Relaxed structures: Sn3SeTe2

Films of Sn3SeTe2 with (10-10) faces were cut to different thicknesses. Each has the bulk's composition, and bare surfaces. Indices refer to the conventional cell of the ordered crystal (P-3m1). On the cubic axes of the simpler crystal in which Se and Te aren't told apart, (10-10) is of the type {211}. The in-plane lattice was held at the bulk's, and all atoms relaxed.

The (10-10) surface of Sn3SeTe2 (P-3m1), 3.8 Å film, relaxed in PBEsol (GPAW):
6
Lattice="4.3645 0 0 0 10.6302 0 0 0 15.5247" pbc="T T F"
Sn 0 1.451 6.673
Te 0 7.261 6.826
Se 2.182 0 7.762
Sn 2.182 5.315 7.762
Te 0 3.369 8.699
Sn 0 9.179 8.851

The (10-10) surface of Sn3SeTe2 (P-3m1), 7.6 Å film, relaxed in PBEsol (GPAW):
12
Lattice="4.3645 0 0 0 10.6302 0 0 0 19.3118" pbc="T T F"
Te 0 6.669 6.103
Sn 0 2.075 7.23
Sn 2.182 5.107 7.184
Se 2.182 0.597 8.1
Sn 0 8.694 8.563
Te 2.182 6.915 9.65
Te 0 3.716 9.662
Sn 2.182 1.937 10.748
Se 0 10.034 11.212
Sn 0 5.523 12.127
Sn 2.182 8.555 12.082
Te 2.182 3.961 13.208
